Relaxed structures: K2PtBr4

The amount of Se in strained K2PtBr4 was varied, by putting it in place of one Br atom in cells of 28, 14 and 7 atoms. In each cell the atoms and the lattice normal to the strained plane relaxed.

K2PtBr4 (P4/mmm), under +2.4% of biaxial strain in the (001) plane (on the ordered crystal's own axes), relaxed in PBEsol (ABINIT):
{"group": "P4/mmm", "cell": {"a": 7.679, "c": 4.21}, "sites": [["Br", "4j", 0.2252, 0.2252, 0], ["K", "2e", 0, 0.5, 0.5], ["Pt", "1a", 0, 0, 0]]}

K2PtBr4 (P4/mmm), under +2.4% of biaxial strain in the (001) plane (on the ordered crystal's own axes), relaxed in MS2 (VASP):
{"group": "P4/mmm", "cell": {"a": 7.679, "c": 4.281}, "sites": [["Br", "4j", 0.2255, 0.2255, 0], ["K", "2e", 0, 0.5, 0.5], ["Pt", "1a", 0, 0, 0]]}

Se substituting for Br in K2PtBr4 (P4/mmm), under +2.4% of biaxial strain in the (001) plane (on the ordered crystal's own axes), 6.25% Se, spin-polarized, relaxed in PBE (GPAW):
{"group": "Imm2", "cell": {"a": 10.86, "b": 17.49, "c": 10.86}, "sites": [["Br", "2a", 0, 0, 0.7661], ["Br", "2b", 0, 0.5, 0.2304], ["Br", "2b", 0, 0.5, 0.7747], ["Br", "4c", 0.2277, 0.5, 0.0025], ["Br", "4c", 0.2285, 0, 0.9989], ["Br", "4d", 0, 0.2452, 0.2278], ["Br", "4d", 0, 0.2497, 0.7725], ["Br", "8e", 0.2278, 0.2486, 0.0002], ["K", "8e", 0.2469, 0.3768, 0.7514], ["K", "8e", 0.2499, 0.1252, 0.7489], ["Pt", "2a", 0, 0, 0.0012], ["Pt", "2b", 0, 0.5, 0.0026], ["Pt", "4d", 0, 0.2479, 0.0003], ["Se", "2a", 0, 0, 0.219]]}

Se substituting for Br in K2PtBr4 (P4/mmm), under +2.4% of biaxial strain in the (001) plane (on the ordered crystal's own axes), 12.5% Se, spin-polarized, relaxed in PBE (GPAW):
14
Lattice="0 0 8.6978 7.6792 0 4.3489 0 7.6792 4.3489" pbc="T T T"
Pt 0.021 0.021 4.349
Br 1.766 1.766 4.349
Br 5.92 1.75 4.349
Br 1.75 5.92 4.349
Pt 0.013 0.013 8.698
Se 1.685 1.685 8.698
Br 5.949 1.767 8.698
Br 1.767 5.949 8.698
Br 5.887 5.887 8.698
K 7.657 3.866 10.888
K 3.866 7.657 10.888
Br 5.95 5.95 13.047
K 7.657 3.866 15.205
K 3.866 7.657 15.205

Se substituting for Br in K2PtBr4 (P4/mmm), under +2.4% of biaxial strain in the (001) plane (on the ordered crystal's own axes), 25% Se, relaxed in PBE (GPAW):
7
Lattice="0 0 4.1475 7.6792 0 0 0 7.6792 0" pbc="T T T"
Pt 0.032 0.032 0
Se 1.699 1.699 0
Br 5.937 1.767 0
Br 1.767 5.937 0
Br 5.91 5.91 0
K 7.643 3.889 2.074
K 3.889 7.643 2.074

Se substituting for Br in K2PtBr4 (P4/mmm), under +2.4% of biaxial strain in the (001) plane (on the ordered crystal's own axes), 25% Se, relaxed in PBEsol (ABINIT):
7
Lattice="0 0 3.9031 7.6792 0 0 0 7.6792 0" pbc="T T T"
Pt 0.025 0.025 0
Se 1.684 1.684 0
Br 5.956 1.745 0
Br 5.932 5.932 0
Br 1.745 5.956 0
K 7.648 3.887 1.952
K 3.887 7.648 1.952

Se substituting for Br in K2PtBr4 (P4/mmm), under +2.4% of biaxial strain in the (001) plane (on the ordered crystal's own axes), 25% Se, relaxed in MS2 (VASP):
7
Lattice="0 0 4.0032 7.6792 0 0 0 7.6792 0" pbc="T T T"
Pt 0.03 0.03 0
Se 1.682 1.682 0
Br 5.957 1.747 0
Br 5.928 5.928 0
Br 1.747 5.957 0
K 7.644 3.889 2.002
K 3.889 7.644 2.002
